Relaxed structures: GeSi4

Hydrostatic pressure was applied to GeSi4. The atoms and the lattice relaxed at each pressure.

GeSi4 (I-4m2), relaxed in HSE06 (our DFT code):
{"group": "I-4m2", "cell": {"a": 3.88, "c": 27.374}, "sites": [["Ge", "4e", 0, 0, 0.3997], ["Si", "2a", 0, 0, 0], ["Si", "2c", 0, 0.5, 0.25], ["Si", "4e", 0, 0, 0.2007], ["Si", "4f", 0, 0.5, 0.0491], ["Si", "4f", 0, 0.5, 0.6516]]}

GeSi4 (I-4m2), relaxed in BLYP (VASP):
{"group": "I-4m2", "cell": {"a": 3.963, "c": 27.965}, "sites": [["Ge", "4e", 0, 0, 0.1005], ["Si", "2b", 0, 0, 0.5], ["Si", "2d", 0, 0.5, 0.75], ["Si", "4e", 0, 0, 0.2991], ["Si", "4f", 0, 0.5, 0.1521], ["Si", "4f", 0, 0.5, 0.5488]]}

GeSi4 (I-4m2), relaxed in MS1 (VASP):
{"group": "I-4m2", "cell": {"a": 3.878, "c": 27.446}, "sites": [["Ge", "4e", 0, 0, 0.1001], ["Si", "2b", 0, 0, 0.5], ["Si", "2d", 0, 0.5, 0.75], ["Si", "4e", 0, 0, 0.2995], ["Si", "4f", 0, 0.5, 0.1513], ["Si", "4f", 0, 0.5, 0.5491]]}

GeSi4 (I-4m2), relaxed in SCAN (VASP):
{"group": "I-4m2", "cell": {"a": 3.874, "c": 27.328}, "sites": [["Ge", "4e", 0, 0, 0.1004], ["Si", "2b", 0, 0, 0.5], ["Si", "2d", 0, 0.5, 0.75], ["Si", "4e", 0, 0, 0.2993], ["Si", "4f", 0, 0.5, 0.1517], ["Si", "4f", 0, 0.5, 0.549]]}

GeSi4 (I-4m2), at 0.5 GPa, relaxed in HSE06 (our DFT code):
{"group": "I-4m2", "cell": {"a": 3.873, "c": 27.325}, "sites": [["Ge", "4e", 0, 0, 0.3997], ["Si", "2a", 0, 0, 0], ["Si", "2c", 0, 0.5, 0.25], ["Si", "4e", 0, 0, 0.2007], ["Si", "4f", 0, 0.5, 0.0491], ["Si", "4f", 0, 0.5, 0.6516]]}

GeSi4 (I-4m2), at 0.5 GPa, relaxed in PBEsol (our DFT code):
{"group": "I-4m2", "cell": {"a": 3.869, "c": 27.26}, "sites": [["Ge", "4e", 0, 0, 0.1003], ["Si", "2b", 0, 0, 0.5], ["Si", "2d", 0, 0.5, 0.75], ["Si", "4e", 0, 0, 0.2994], ["Si", "4f", 0, 0.5, 0.1515], ["Si", "4f", 0, 0.5, 0.5491]]}

GeSi4 (I-4m2), at 0.5 GPa, relaxed in r2SCAN (our DFT code):
{"group": "I-4m2", "cell": {"a": 3.874, "c": 27.323}, "sites": [["Ge", "4e", 0, 0, 0.1003], ["Si", "2b", 0, 0, 0.5], ["Si", "2d", 0, 0.5, 0.75], ["Si", "4e", 0, 0, 0.2994], ["Si", "4f", 0, 0.5, 0.1514], ["Si", "4f", 0, 0.5, 0.5492]]}

GeSi4 (I-4m2), at 0.5 GPa, relaxed in MS1 (VASP):
{"group": "I-4m2", "cell": {"a": 3.871, "c": 27.399}, "sites": [["Ge", "4e", 0, 0, 0.1001], ["Si", "2b", 0, 0, 0.5], ["Si", "2d", 0, 0.5, 0.75], ["Si", "4e", 0, 0, 0.2995], ["Si", "4f", 0, 0.5, 0.1513], ["Si", "4f", 0, 0.5, 0.5491]]}

GeSi4 (I-4m2), at 0.5 GPa, relaxed in SCAN (VASP):
{"group": "I-4m2", "cell": {"a": 3.867, "c": 27.28}, "sites": [["Ge", "4e", 0, 0, 0.3996], ["Si", "2a", 0, 0, 0], ["Si", "2c", 0, 0.5, 0.25], ["Si", "4e", 0, 0, 0.2007], ["Si", "4f", 0, 0.5, 0.049], ["Si", "4f", 0, 0.5, 0.6517]]}

GeSi4 (I-4m2), at 0.5 GPa, relaxed in LDA (CP2K):
{"group": "I-4m2", "cell": {"a": 3.834, "c": 27.015}, "sites": [["Ge", "4e", 0, 0, 0.1003], ["Si", "2b", 0, 0, 0.5], ["Si", "2d", 0, 0.5, 0.75], ["Si", "4e", 0, 0, 0.2995], ["Si", "4f", 0, 0.5, 0.1513], ["Si", "4f", 0, 0.5, 0.5492]]}

GeSi4 (I-4m2), at 1 GPa, relaxed in HSE06 (our DFT code):
{"group": "I-4m2", "cell": {"a": 3.867, "c": 27.277}, "sites": [["Ge", "4e", 0, 0, 0.3997], ["Si", "2a", 0, 0, 0], ["Si", "2c", 0, 0.5, 0.25], ["Si", "4e", 0, 0, 0.2007], ["Si", "4f", 0, 0.5, 0.0491], ["Si", "4f", 0, 0.5, 0.6516]]}

GeSi4 (I-4m2), at 1 GPa, relaxed in PBEsol (our DFT code):
{"group": "I-4m2", "cell": {"a": 3.862, "c": 27.21}, "sites": [["Ge", "4e", 0, 0, 0.1003], ["Si", "2b", 0, 0, 0.5], ["Si", "2d", 0, 0.5, 0.75], ["Si", "4e", 0, 0, 0.2994], ["Si", "4f", 0, 0.5, 0.1515], ["Si", "4f", 0, 0.5, 0.5491]]}

GeSi4 (I-4m2), at 1 GPa, relaxed in r2SCAN (our DFT code):
{"group": "I-4m2", "cell": {"a": 3.867, "c": 27.274}, "sites": [["Ge", "4e", 0, 0, 0.1003], ["Si", "2b", 0, 0, 0.5], ["Si", "2d", 0, 0.5, 0.75], ["Si", "4e", 0, 0, 0.2994], ["Si", "4f", 0, 0.5, 0.1514], ["Si", "4f", 0, 0.5, 0.5492]]}

GeSi4 (I-4m2), at 1 GPa, relaxed in MS1 (VASP):
{"group": "I-4m2", "cell": {"a": 3.864, "c": 27.35}, "sites": [["Ge", "4e", 0, 0, 0.1002], ["Si", "2b", 0, 0, 0.5], ["Si", "2d", 0, 0.5, 0.75], ["Si", "4e", 0, 0, 0.2995], ["Si", "4f", 0, 0.5, 0.1513], ["Si", "4f", 0, 0.5, 0.5492]]}

GeSi4 (I-4m2), at 1 GPa, relaxed in SCAN (VASP):
{"group": "I-4m2", "cell": {"a": 3.86, "c": 27.233}, "sites": [["Ge", "4e", 0, 0, 0.1004], ["Si", "2b", 0, 0, 0.5], ["Si", "2d", 0, 0.5, 0.75], ["Si", "4e", 0, 0, 0.2993], ["Si", "4f", 0, 0.5, 0.1517], ["Si", "4f", 0, 0.5, 0.549]]}

GeSi4 (I-4m2), at 1 GPa, relaxed in LDA (CP2K):
{"group": "I-4m2", "cell": {"a": 3.828, "c": 26.967}, "sites": [["Ge", "4e", 0, 0, 0.1003], ["Si", "2b", 0, 0, 0.5], ["Si", "2d", 0, 0.5, 0.75], ["Si", "4e", 0, 0, 0.2995], ["Si", "4f", 0, 0.5, 0.1513], ["Si", "4f", 0, 0.5, 0.5492]]}

GeSi4 (I-4m2), at 1.5 GPa, relaxed in HSE06 (our DFT code):
{"group": "I-4m2", "cell": {"a": 3.86, "c": 27.231}, "sites": [["Ge", "4e", 0, 0, 0.1003], ["Si", "2b", 0, 0, 0.5], ["Si", "2d", 0, 0.5, 0.75], ["Si", "4e", 0, 0, 0.2993], ["Si", "4f", 0, 0.5, 0.1515], ["Si", "4f", 0, 0.5, 0.5491]]}

GeSi4 (I-4m2), at 1.5 GPa, relaxed in PBEsol (our DFT code):
{"group": "I-4m2", "cell": {"a": 3.855, "c": 27.161}, "sites": [["Ge", "4e", 0, 0, 0.1003], ["Si", "2b", 0, 0, 0.5], ["Si", "2d", 0, 0.5, 0.75], ["Si", "4e", 0, 0, 0.2994], ["Si", "4f", 0, 0.5, 0.1515], ["Si", "4f", 0, 0.5, 0.5491]]}

GeSi4 (I-4m2), at 1.5 GPa, relaxed in r2SCAN (our DFT code):
{"group": "I-4m2", "cell": {"a": 3.861, "c": 27.227}, "sites": [["Ge", "4e", 0, 0, 0.1003], ["Si", "2b", 0, 0, 0.5], ["Si", "2d", 0, 0.5, 0.75], ["Si", "4e", 0, 0, 0.2994], ["Si", "4f", 0, 0.5, 0.1514], ["Si", "4f", 0, 0.5, 0.5492]]}

GeSi4 (I-4m2), at 1.5 GPa, relaxed in BLYP (VASP):
{"group": "I-4m2", "cell": {"a": 3.937, "c": 27.779}, "sites": [["Ge", "4e", 0, 0, 0.1005], ["Si", "2b", 0, 0, 0.5], ["Si", "2d", 0, 0.5, 0.75], ["Si", "4e", 0, 0, 0.2991], ["Si", "4f", 0, 0.5, 0.1521], ["Si", "4f", 0, 0.5, 0.5488]]}

GeSi4 (I-4m2), at 1.5 GPa, relaxed in MS1 (VASP):
{"group": "I-4m2", "cell": {"a": 3.858, "c": 27.295}, "sites": [["Ge", "4e", 0, 0, 0.1003], ["Si", "2b", 0, 0, 0.5], ["Si", "2d", 0, 0.5, 0.75], ["Si", "4e", 0, 0, 0.2995], ["Si", "4f", 0, 0.5, 0.1513], ["Si", "4f", 0, 0.5, 0.5492]]}

GeSi4 (I-4m2), at 1.5 GPa, relaxed in SCAN (VASP):
{"group": "I-4m2", "cell": {"a": 3.854, "c": 27.187}, "sites": [["Ge", "4e", 0, 0, 0.1004], ["Si", "2b", 0, 0, 0.5], ["Si", "2d", 0, 0.5, 0.75], ["Si", "4e", 0, 0, 0.2993], ["Si", "4f", 0, 0.5, 0.1517], ["Si", "4f", 0, 0.5, 0.549]]}

GeSi4 (I-4m2), at 1.5 GPa, relaxed in LDA (CP2K):
{"group": "I-4m2", "cell": {"a": 3.821, "c": 26.922}, "sites": [["Ge", "4e", 0, 0, 0.1003], ["Si", "2b", 0, 0, 0.5], ["Si", "2d", 0, 0.5, 0.75], ["Si", "4e", 0, 0, 0.2995], ["Si", "4f", 0, 0.5, 0.1513], ["Si", "4f", 0, 0.5, 0.5492]]}
